Relaxed structures: In2PSb

In In2PSb, every In atom was replaced by Al or Ga. Each began in the structure of In2PSb, and the atoms and the lattice relaxed within its symmetry.

In2PSb (R3m), relaxed in vdW-DF-cx (VASP):
{"group": "R3m", "cell": {"a": 4.395, "c": 43.236}, "sites": [["In", "3a", 0, 0, 0.0004], ["In", "3a", 0, 0, 0.2427], ["In", "3a", 0, 0, 0.4999], ["In", "3a", 0, 0, 0.7575], ["P", "3a", 0, 0, 0.5594], ["P", "3a", 0, 0, 0.8165], ["Sb", "3a", 0, 0, 0.0653], ["Sb", "3a", 0, 0, 0.3083]]}

In2PSb (R3m), relaxed in r2SCAN+rVV10 (our DFT code):
{"group": "R3m", "cell": {"a": 4.383, "c": 43.131}, "sites": [["In", "3a", 0, 0, 0.2429], ["In", "3a", 0, 0, 0.5], ["In", "3a", 0, 0, 0.7568], ["In", "3a", 0, 0, 0.9996], ["P", "3a", 0, 0, 0.1838], ["P", "3a", 0, 0, 0.4406], ["Sb", "3a", 0, 0, 0.6914], ["Sb", "3a", 0, 0, 0.9348]]}

In2PSb (R3m), relaxed in MS0 (VASP):
{"group": "R3m", "cell": {"a": 4.401, "c": 43.25}, "sites": [["In", "3a", 0, 0, 0.0004], ["In", "3a", 0, 0, 0.2438], ["In", "3a", 0, 0, 0.4998], ["In", "3a", 0, 0, 0.7566], ["P", "3a", 0, 0, 0.5594], ["P", "3a", 0, 0, 0.8158], ["Sb", "3a", 0, 0, 0.0651], ["Sb", "3a", 0, 0, 0.3091]]}

In2PSb (R3m), relaxed in HISS (our DFT code):
{"group": "R3m", "cell": {"a": 4.367, "c": 42.942}, "sites": [["In", "3a", 0, 0, 0.2432], ["In", "3a", 0, 0, 0.5], ["In", "3a", 0, 0, 0.7565], ["In", "3a", 0, 0, 0.9997], ["P", "3a", 0, 0, 0.1841], ["P", "3a", 0, 0, 0.4406], ["Sb", "3a", 0, 0, 0.6912], ["Sb", "3a", 0, 0, 0.9348]]}

Al2PSb (R3m), relaxed in r2SCAN+rVV10 (our DFT code):
{"group": "R3m", "cell": {"a": 4.104, "c": 40.432}, "sites": [["Al", "3a", 0, 0, 0.0003], ["Al", "3a", 0, 0, 0.2426], ["Al", "3a", 0, 0, 0.5002], ["Al", "3a", 0, 0, 0.7578], ["P", "3a", 0, 0, 0.5589], ["P", "3a", 0, 0, 0.8165], ["Sb", "3a", 0, 0, 0.0656], ["Sb", "3a", 0, 0, 0.3082]]}

Al2PSb (R3m), relaxed in MS0 (VASP):
{"group": "R3m", "cell": {"a": 4.121, "c": 40.653}, "sites": [["Al", "3a", 0, 0, 0.0003], ["Al", "3a", 0, 0, 0.2425], ["Al", "3a", 0, 0, 0.5001], ["Al", "3a", 0, 0, 0.758], ["P", "3a", 0, 0, 0.5586], ["P", "3a", 0, 0, 0.8164], ["Sb", "3a", 0, 0, 0.0658], ["Sb", "3a", 0, 0, 0.3082]]}

Al2PSb (R3m), relaxed in HISS (our DFT code):
{"group": "R3m", "cell": {"a": 4.096, "c": 40.356}, "sites": [["Al", "3a", 0, 0, 0.0002], ["Al", "3a", 0, 0, 0.2427], ["Al", "3a", 0, 0, 0.5002], ["Al", "3a", 0, 0, 0.7578], ["P", "3a", 0, 0, 0.5589], ["P", "3a", 0, 0, 0.8163], ["Sb", "3a", 0, 0, 0.0656], ["Sb", "3a", 0, 0, 0.3083]]}

Ga2PSb (R3m), relaxed in r2SCAN (our DFT code):
{"group": "R3m", "cell": {"a": 4.101, "c": 40.223}, "sites": [["Ga", "3a", 0, 0, 0.0003], ["Ga", "3a", 0, 0, 0.2428], ["Ga", "3a", 0, 0, 0.5001], ["Ga", "3a", 0, 0, 0.7574], ["P", "3a", 0, 0, 0.559], ["P", "3a", 0, 0, 0.8159], ["Sb", "3a", 0, 0, 0.0656], ["Sb", "3a", 0, 0, 0.3088]]}

Ga2PSb (R3m), relaxed in vdW-DF-cx (VASP):
{"group": "R3m", "cell": {"a": 4.097, "c": 40.222}, "sites": [["Ga", "3a", 0, 0, 0.0004], ["Ga", "3a", 0, 0, 0.2425], ["Ga", "3a", 0, 0, 0.5], ["Ga", "3a", 0, 0, 0.7577], ["P", "3a", 0, 0, 0.559], ["P", "3a", 0, 0, 0.8162], ["Sb", "3a", 0, 0, 0.0656], ["Sb", "3a", 0, 0, 0.3086]]}

Ga2PSb (R3m), relaxed in r2SCAN+rVV10 (our DFT code):
{"group": "R3m", "cell": {"a": 4.085, "c": 40.079}, "sites": [["Ga", "3a", 0, 0, 0.2426], ["Ga", "3a", 0, 0, 0.5], ["Ga", "3a", 0, 0, 0.7572], ["Ga", "3a", 0, 0, 0.9996], ["P", "3a", 0, 0, 0.1841], ["P", "3a", 0, 0, 0.441], ["Sb", "3a", 0, 0, 0.6912], ["Sb", "3a", 0, 0, 0.9344]]}

Ga2PSb (R3m), relaxed in MS0 (VASP):
{"group": "R3m", "cell": {"a": 4.099, "c": 40.201}, "sites": [["Ga", "3a", 0, 0, 0.0008], ["Ga", "3a", 0, 0, 0.2428], ["Ga", "3a", 0, 0, 0.4998], ["Ga", "3a", 0, 0, 0.757], ["P", "3a", 0, 0, 0.559], ["P", "3a", 0, 0, 0.8156], ["Sb", "3a", 0, 0, 0.0658], ["Sb", "3a", 0, 0, 0.3092]]}

Ga2PSb (R3m), relaxed in HSE06 (our DFT code):
{"group": "R3m", "cell": {"a": 4.104, "c": 40.307}, "sites": [["Ga", "3a", 0, 0, 0.0004], ["Ga", "3a", 0, 0, 0.2433], ["Ga", "3a", 0, 0, 0.4999], ["Ga", "3a", 0, 0, 0.7571], ["P", "3a", 0, 0, 0.5589], ["P", "3a", 0, 0, 0.8157], ["Sb", "3a", 0, 0, 0.0656], ["Sb", "3a", 0, 0, 0.3091]]}

Ga2PSb (R3m), relaxed in HISS (our DFT code):
{"group": "R3m", "cell": {"a": 4.074, "c": 40.053}, "sites": [["Ga", "3a", 0, 0, 0.2429], ["Ga", "3a", 0, 0, 0.5], ["Ga", "3a", 0, 0, 0.7567], ["Ga", "3a", 0, 0, 0.9996], ["P", "3a", 0, 0, 0.1843], ["P", "3a", 0, 0, 0.4411], ["Sb", "3a", 0, 0, 0.691], ["Sb", "3a", 0, 0, 0.9344]]}

Ga2PSb (R3m), relaxed in LDA (CP2K):
{"group": "R3m", "cell": {"a": 4.058, "c": 39.791}, "sites": [["Ga", "3a", 0, 0, 0.2425], ["Ga", "3a", 0, 0, 0.5001], ["Ga", "3a", 0, 0, 0.7573], ["Ga", "3a", 0, 0, 0.9996], ["P", "3a", 0, 0, 0.184], ["P", "3a", 0, 0, 0.4409], ["Sb", "3a", 0, 0, 0.6913], ["Sb", "3a", 0, 0, 0.9344]]}

Ga2PSb (R3m), held on the lattice of In2PSb, relaxed in r2SCAN (our DFT code):
{"group": "R3m", "cell": {"a": 4.404, "c": 43.317}, "sites": [["Ga", "3a", 0, 0, 0.0003], ["Ga", "3a", 0, 0, 0.2428], ["Ga", "3a", 0, 0, 0.5001], ["Ga", "3a", 0, 0, 0.7575], ["P", "3a", 0, 0, 0.558], ["P", "3a", 0, 0, 0.8149], ["Sb", "3a", 0, 0, 0.0665], ["Sb", "3a", 0, 0, 0.3099]]}

Ga2PSb (R3m), held on the lattice of In2PSb, relaxed in PBEsol (our DFT code):
{"group": "R3m", "cell": {"a": 4.38, "c": 43.085}, "sites": [["Ga", "3a", 0, 0, 0.0004], ["Ga", "3a", 0, 0, 0.2426], ["Ga", "3a", 0, 0, 0.4999], ["Ga", "3a", 0, 0, 0.7577], ["P", "3a", 0, 0, 0.5581], ["P", "3a", 0, 0, 0.8151], ["Sb", "3a", 0, 0, 0.0664], ["Sb", "3a", 0, 0, 0.3098]]}

Ga2PSb (R3m), held on the lattice of In2PSb, relaxed in r2SCAN+rVV10 (our DFT code):
{"group": "R3m", "cell": {"a": 4.383, "c": 43.134}, "sites": [["Ga", "3a", 0, 0, 0.0003], ["Ga", "3a", 0, 0, 0.2428], ["Ga", "3a", 0, 0, 0.5001], ["Ga", "3a", 0, 0, 0.7574], ["P", "3a", 0, 0, 0.5581], ["P", "3a", 0, 0, 0.8149], ["Sb", "3a", 0, 0, 0.0664], ["Sb", "3a", 0, 0, 0.3098]]}

Ga2PSb (R3m), held on the lattice of In2PSb, relaxed in HSE06 (our DFT code):
{"group": "R3m", "cell": {"a": 4.397, "c": 43.28}, "sites": [["Ga", "3a", 0, 0, 0.2432], ["Ga", "3a", 0, 0, 0.5], ["Ga", "3a", 0, 0, 0.7565], ["Ga", "3a", 0, 0, 0.9997], ["P", "3a", 0, 0, 0.1853], ["P", "3a", 0, 0, 0.4419], ["Sb", "3a", 0, 0, 0.6898], ["Sb", "3a", 0, 0, 0.9335]]}

Ga2PSb (R3m), held on the lattice of In2PSb, relaxed in HISS (our DFT code):
{"group": "R3m", "cell": {"a": 4.367, "c": 42.943}, "sites": [["Ga", "3a", 0, 0, 0.2433], ["Ga", "3a", 0, 0, 0.5], ["Ga", "3a", 0, 0, 0.7564], ["Ga", "3a", 0, 0, 0.9997], ["P", "3a", 0, 0, 0.1853], ["P", "3a", 0, 0, 0.4419], ["Sb", "3a", 0, 0, 0.6899], ["Sb", "3a", 0, 0, 0.9335]]}

Ga2PSb (R3m), held on the lattice of In2PSb, relaxed in LDA (CP2K):
{"group": "R3m", "cell": {"a": 4.349, "c": 42.731}, "sites": [["Ga", "3a", 0, 0, 0.2425], ["Ga", "3a", 0, 0, 0.5001], ["Ga", "3a", 0, 0, 0.7572], ["Ga", "3a", 0, 0, 0.9996], ["P", "3a", 0, 0, 0.1849], ["P", "3a", 0, 0, 0.4419], ["Sb", "3a", 0, 0, 0.6901], ["Sb", "3a", 0, 0, 0.9336]]}
